Tl2La2Sb2O (Imm2)

This crystal was modelled from K2La2Sb2O (Imm2; itself made from Ba4Sb2O by substitution) by replacing K by Tl.

PBE: plane-wave DFT (VASP), gave the structure
MACE-MPA-0: machine-learned potential, relaxed for itself

Computing times, on virtual CPUs of a shared server
Method | k-points | One run
PBE (VASP) | 8×8×8 | 2.8 min on 6 CPUs
MACE-MPA-0 | n/a | under 1 s on 1 CPU
One run is the wall time to compute the 7-atom cell from scratch, at fixed geometry with those k-points, plus any analysis of its bands, orbitals and charges, which differs between methods.

A machine-learned potential finds that this structure, once disturbed, distorts and gains at least 9 meV per atom. The density of states is a broadened average over interpolated bands, and can be 20% or more from the value at the Fermi level itself.

{"space_group": "Imm2 (No. 44)", "abc_angstrom": [4.679, 4.972, 17.547], "angles": [90, 90, 90], "sites": [["O", "2a", 0, 0, 0.539], ["Tl", "2a", 0, 0, 0.3212], ["Tl", "2b", 0, 0.5, 0.4792], ["Sb", "2a", 0, 0, 0.8564], ["Sb", "2a", 0, 0, 0.1427], ["La", "2a", 0, 0, 0.6681], ["La", "2b", 0.5, 0, 0.4935]]}

Method | Formation energy (eV/atom) | Volume per atom (Å³) | Bulk modulus (GPa) | Density of states at E_F (states/eV per atom)
PBE | −1.131 | 29.16 | n/a | 0.27
MACE-MPA-0 | −1.201 | 29.00 | 41 | n/a

It has no band gap in PBE.

At 0 K, MACE-MPA-0 finds no imaginary vibration in a supercell of 28 atoms.